Relaxed structures: GeSi2C2Sn

In GeSi2C2Sn, one C atom in 12 (site 1 of 4) was replaced by B or P. All runs used one cell of 36 atoms, in which the atoms and the lattice relaxed.

B substituting for C (site 1 of 4) in GeSi2C2Sn (P3m1), 1 in 12, relaxed in PBEsol:
{"group": "P31m", "cell": {"a": 6.042, "c": 17.669}, "sites": [["B", "1a", 0, 0, 0.1353], ["C", "2b", "1/3", "2/3", 0.1363], ["C", "3c", 0, 0.3324, 0.4394], ["C", "3c", 0, 0.3328, 0.7988], ["C", "3c", 0, 0.6627, 0.2736], ["Ge", "1a", 0, 0, 0.6304], ["Ge", "2b", "1/3", "2/3", 0.6305], ["Ge", "3c", 0, 0.6633, 0.9635], ["Si", "1a", 0, 0, 0.0237], ["Si", "2b", "1/3", "2/3", 0.0291], ["Si", "3c", 0, 0.3328, 0.6913], ["Si", "3c", 0, 0.6619, 0.1667], ["Si", "3c", 0, 0.6642, 0.8296], ["Sn", "1a", 0, 0, 0.4824], ["Sn", "2b", "1/3", "2/3", 0.4816], ["Sn", "3c", 0, 0.3312, 0.3153]]}

P substituting for C (site 1 of 4) in GeSi2C2Sn (P3m1), 1 in 12, relaxed in PBEsol:
{"group": "P31m", "cell": {"a": 6.126, "c": 17.566}, "sites": [["C", "2b", "1/3", "2/3", 0.1369], ["C", "3c", 0, 0.3322, 0.4407], ["C", "3c", 0, 0.3327, 0.7989], ["C", "3c", 0, 0.6616, 0.2746], ["Ge", "1a", 0, 0, 0.6323], ["Ge", "2b", "1/3", "2/3", 0.6325], ["Ge", "3c", 0, 0.6506, 0.9633], ["P", "1a", 0, 0, 0.1319], ["Si", "1a", 0, 0, 0.0049], ["Si", "2b", "1/3", "2/3", 0.0273], ["Si", "3c", 0, 0.3324, 0.6905], ["Si", "3c", 0, 0.6263, 0.1693], ["Si", "3c", 0, 0.6611, 0.8282], ["Sn", "1a", 0, 0, 0.4842], ["Sn", "2b", "1/3", "2/3", 0.4834], ["Sn", "3c", 0, 0.3296, 0.3171]]}
